Computed properties of Hf2Ni2BiSb (C2/m)

Hf2Ni2BiSb was modelled from HfNiBi (Pmma) by replacing 50% of the Bi by Sb in an ordered pattern.

Our DFT code relaxed the cell in r2SCAN+D3(BJ), with our DFT code's soft PAW datasets, plane waves to 500 eV, Gaussian smearing of 0.1 eV. That geometry also served for the hybrid HSE06+D3(BJ) (our DFT code) and the hybrid HSEsol (our DFT code). A copy was also relaxed with rVV10 (our DFT code).

Computing times, on virtual CPUs of a shared AMD EPYC server
Method | k-points | One run
r2SCAN+D3(BJ) (our DFT code) | 7×7×7 | 3 min on 2 CPUs
r2SCAN+D3(BJ) (VASP) | 7×7×7 | not given
rVV10 (our DFT code) | 7×7×7 | 2.4 min on 2 CPUs
r2SCAN (our DFT code) | 7×7×7 | 2.3 min on 2 CPUs
HSE06+D3(BJ) (our DFT code) | 7×7×7 | 2.3 min on 16 CPUs
HSEsol (our DFT code) | 7×7×7 | 2.9 min on 16 CPUs
One run is the wall time to compute the 12-atom cell from scratch, at fixed geometry with those k-points, plus any analysis of its bands, orbitals and charges, which differs between methods.

A machine-learned potential finds that this structure, once disturbed, distorts and gains at least 15 meV per atom. The properties listed below are for a state with no moment on Ni. HSE06+D3(BJ) tends to make a metal's bands too wide and its moments too large, so a GGA is often nearer to measurement. HSEsol tends to make a metal's bands too wide and its moments too large, so a GGA is often nearer to measurement. HSEsol is HSE06's screened hybrid on PBEsol in place of PBE. The density of states is a broadened average over interpolated bands, and can be 20% or more from the value at the Fermi level itself. A review of the runs doubts the density of states, as the average over energy may be far from the value at the Fermi level itself, and can even change the other way.

Property | Method and value
Formation energy (eV/atom) | r2SCAN+D3(BJ) gives −0.419, rVV10 gives −0.373
Volume per atom (Å³) | r2SCAN+D3(BJ) gives 21.13, rVV10 gives 22.17
Density of states within 0.4 eV of E_F (states/eV per atom) | r2SCAN+D3(BJ) gives 0.54, HSE06+D3(BJ) gives 0.44, rVV10 gives 0.63, HSEsol gives 0.44

It has no band gap in r2SCAN+D3(BJ). It has none in HSE06+D3(BJ) or HSEsol either.

The crystal is monoclinic (C2/m). Its primitive cell in extended XYZ format, in Å:
12
Lattice="-4.0107 3.195 -0.0137 4.0107 3.195 0.0137 -0.0347 -3.195 -9.8946" pbc="T T T"
Ni -0.996 1.597 -0.712
Ni -1.005 4.792 -0.683
Ni 0.961 -1.597 -9.183
Ni 0.97 1.597 -9.211
Hf -1.042 0 -8.482
Hf 2.969 0 -8.469
Hf 1.007 3.195 -1.412
Hf -3.003 3.195 -1.426
Bi -0.978 1.597 -3.435
Bi -3.068 1.597 -6.473
Sb 3.012 1.597 -3.246
Sb 0.964 1.597 -6.635